Sc3TiRh2 (P4mm)

Sc3TiRh2 was modelled from Hf3ZrRh2 (P4mm) by replacing Zr by Ti, then replacing Hf by Sc.

We optimised the atoms and lattice with plane-wave r2SCAN in our DFT code, keeping the symmetry. For comparison we relaxed it with PBEsol (our DFT code), the machine-learned potential PET-OMat-S and MS-B86bl (VASP).

Computing times, on virtual CPUs of a shared AMD EPYC server
Method | k-points | One run
r2SCAN (our DFT code) | 11×11×4 | 54 s on 1 CPU
PBEsol (our DFT code) | 11×11×4 | 36 s on 1 CPU
r2SCAN+SOC (our DFT code) | 11×11×4 | 1.9 min on 2 CPUs
MS-B86bl (VASP) | 11×11×4 | not given
PET-OMat-S | n/a | under 1 s on 1 CPU
One run is the wall time to compute the 6-atom cell from scratch, at fixed geometry with those k-points, plus any analysis of its bands, orbitals and charges, which differs between methods.

MS-B86bl is a meta-GGA “made simple”, meant for molecules on metals. The density of states is a broadened average over interpolated bands, and can be 20% or more from the value at the Fermi level itself.

{"space_group": "P4mm (No. 99)", "abc_angstrom": [3.176, 3.176, 11.004], "angles": [90, 90, 90], "sites": [["Ti", "1b", 0.5, 0.5, 0.8076], ["Rh", "1a", 0, 0, 0.6724], ["Rh", "1b", 0.5, 0.5, 0.143], ["Sc", "1a", 0, 0, 0.9891], ["Sc", "1a", 0, 0, 0.2822], ["Sc", "1b", 0.5, 0.5, 0.5255]]}

Property | r2SCAN | PBEsol | PET-OMat-S | MS-B86bl
Formation energy (eV/atom) | −0.605 | −0.550 | −0.567 | −0.565
Volume per atom (Å³) | 18.50 | 17.85 | 18.69 | 19.06
Bulk modulus (GPa) | n/a | 98 | 81 | n/a
Density of states at E_F (states/eV per atom) | 1.19 | 1.47 | n/a | 1.27
Shear modulus (GPa) | n/a | 30 | 32 | n/a
Debye temperature from elasticity (K) | n/a | 287 | 296 | n/a
Highest phonon at Γ (cm⁻¹) | 274 | 273 | 273 | n/a

It has no band gap in r2SCAN, and the states at the Fermi level are mainly Sc d and Ti d.

At 0 K, r2SCAN finds no imaginary vibration at the zone centre.